Computed properties of Nb5In2 (C2/m)

The starting structure is a calculated one from the Alexandria database (agm005532079).

Method
We optimised the atoms and lattice with plane-wave r2SCAN in our DFT code, keeping the symmetry. We then ran the hybrid HSE06 (our DFT code) on the result. For comparison we relaxed it with PBEsol (our DFT code) and the machine-learned potential MACE-MPA-0.

Computing times, on virtual CPUs of a shared AMD EPYC server
Method | k-points | One run
r2SCAN (our DFT code) | 12×12×5 | 2.7 min on 1 CPU
r2SCAN (VASP) | 12×12×5 | not given
PBEsol (our DFT code) | 12×12×5 | 90 s on 1 CPU
r2SCAN+SOC (our DFT code) | 12×12×5 | 2.2 min on 8 CPUs
HSE06 (our DFT code) | 11×11×5 | 2.3 min on 12 CPUs
HISS (our DFT code) | 11×11×5 | 1.9 min on 12 CPUs
MACE-MPA-0 | n/a | under 1 s on 1 CPU
One run is the wall time to compute the 7-atom cell from scratch, at fixed geometry with those k-points, plus any analysis of its bands, orbitals and charges, which differs between methods.

HSE06 tends to make a metal's bands too wide and its moments too large, so a GGA is often nearer to measurement. The density of states is a broadened average over interpolated bands, and can be 20% or more from the value at the Fermi level itself.

Structure
data_Nb5In2
_symmetry_space_group_name_H-M 'C2/m'
_symmetry_Int_Tables_number 12
_cell_length_a 10.082
_cell_length_b 3.565
_cell_length_c 7.451
_cell_angle_alpha 90
_cell_angle_beta 96.52
_cell_angle_gamma 90
loop_
_atom_site_label
_atom_site_fract_x
_atom_site_fract_y
_atom_site_fract_z
Nb1 0 0 0
Nb2 0.1487 0 0.4229
Nb3 0.698 0 0.1335
In1 0.4203 0 0.2837

Properties
Property | Method and value
Formation energy (eV/atom) | r2SCAN gives −0.035, PBEsol gives 0.012, MACE-MPA-0 gives 0.025
Volume per atom (Å³) | r2SCAN gives 19.00, PBEsol gives 18.49, MACE-MPA-0 gives 19.13
Bulk modulus (GPa) | PBEsol gives 157, MACE-MPA-0 gives 141
Density of states at E_F (states/eV per atom) | r2SCAN gives 0.84, HSE06 gives 0.64, PBEsol gives 0.90
Shear modulus (GPa) | PBEsol gives 56, MACE-MPA-0 gives 46
Debye temperature from elasticity (K) | PBEsol gives 318, MACE-MPA-0 gives 290

It has no band gap in r2SCAN, and the states at the Fermi level are mainly Nb d. It has none in HSE06 or HISS either.

Stability
At 0 K, PBEsol finds no imaginary vibration at the zone centre.